Relaxed structures: GeSi9

One point defect at a time was put into GeSi9: Si vacancy (site 5 of 9); Ge-on-Si antisite (site 7 of 9); Ge vacancy. The perfect cell has 40 atoms. Its lattice was held, and the atoms relaxed.

A neutral Si vacancy (site 5 of 9) in GeSi9 (R3m), 40-atom cell, relaxed in PBEsol (VASP):
{"group": "R3m", "cell": {"a": 7.715, "c": 47.209}, "sites": [["Ge", "3a", 0, 0, 0.5389], ["Ge", "9b", 0.1681, 0.3362, 0.8844], ["Si", "3a", 0, 0, 0.0997], ["Si", "3a", 0, 0, 0.1498], ["Si", "3a", 0, 0, 0.2976], ["Si", "3a", 0, 0, 0.3486], ["Si", "3a", 0, 0, 0.701], ["Si", "3a", 0, 0, 0.7515], ["Si", "3a", 0, 0, 0.9009], ["Si", "3a", 0, 0, 0.9507], ["Si", "9b", 0.0005, 0.5003, 0.1519], ["Si", "9b", 0.0008, 0.5004, 0.3003], ["Si", "9b", 0.0011, 0.5005, 0.3505], ["Si", "9b", 0.0028, 0.5014, 0.1016], ["Si", "9b", 0.1677, 0.3354, 0.0837], ["Si", "9b", 0.1677, 0.3354, 0.8339], ["Si", "9b", 0.1678, 0.3356, 0.0333], ["Si", "9b", 0.1698, 0.3396, 0.2824], ["Si", "9b", 0.1747, 0.3494, 0.232]]}

A neutral Ge-on-Si antisite (site 7 of 9) in GeSi9 (R3m), 40-atom cell, relaxed in PBEsol (VASP):
{"group": "R3m", "cell": {"a": 7.715, "c": 47.209}, "sites": [["Ge", "3a", 0, 0, 0.0997], ["Ge", "3a", 0, 0, 0.55], ["Ge", "9b", 0.0006, 0.5003, 0.5502], ["Si", "3a", 0, 0, 0.1503], ["Si", "3a", 0, 0, 0.3], ["Si", "3a", 0, 0, 0.3498], ["Si", "3a", 0, 0, 0.4992], ["Si", "3a", 0, 0, 0.7], ["Si", "3a", 0, 0, 0.7498], ["Si", "3a", 0, 0, 0.9011], ["Si", "3a", 0, 0, 0.9507], ["Si", "9b", 0, 0.5, 0.0996], ["Si", "9b", 0.0001, 0.5, 0.1495], ["Si", "9b", 0.0001, 0.5001, 0.3502], ["Si", "9b", 0.0002, 0.5001, 0.3004], ["Si", "9b", 0.0008, 0.5004, 0.4994], ["Si", "9b", 0.1668, 0.3336, 0.2341], ["Si", "9b", 0.1668, 0.3337, 0.2838], ["Si", "9b", 0.167, 0.3341, 0.0331], ["Si", "9b", 0.1686, 0.3372, 0.0829]]}

A neutral Ge vacancy in GeSi9 (R3m), 40-atom cell, spin-polarized, relaxed in PBEsol (VASP):
{"group": "R3m", "cell": {"a": 7.715, "c": 47.209}, "sites": [["Ge", "9b", 0.168, 0.3359, 0.3833], ["Si", "3a", 0, 0, 0.01], ["Si", "3a", 0, 0, 0.2019], ["Si", "3a", 0, 0, 0.2531], ["Si", "3a", 0, 0, 0.4004], ["Si", "3a", 0, 0, 0.4505], ["Si", "3a", 0, 0, 0.5994], ["Si", "3a", 0, 0, 0.6495], ["Si", "3a", 0, 0, 0.7965], ["Si", "3a", 0, 0, 0.8477], ["Si", "9b", 0.0012, 0.5006, 0.9993], ["Si", "9b", 0.0026, 0.5013, 0.8502], ["Si", "9b", 0.0027, 0.5013, 0.7998], ["Si", "9b", 0.007, 0.5035, 0.6016], ["Si", "9b", 0.0124, 0.5062, 0.6524], ["Si", "9b", 0.1676, 0.3352, 0.5832], ["Si", "9b", 0.1681, 0.3361, 0.5328], ["Si", "9b", 0.1702, 0.3404, 0.781], ["Si", "9b", 0.1821, 0.3642, 0.7302]]}
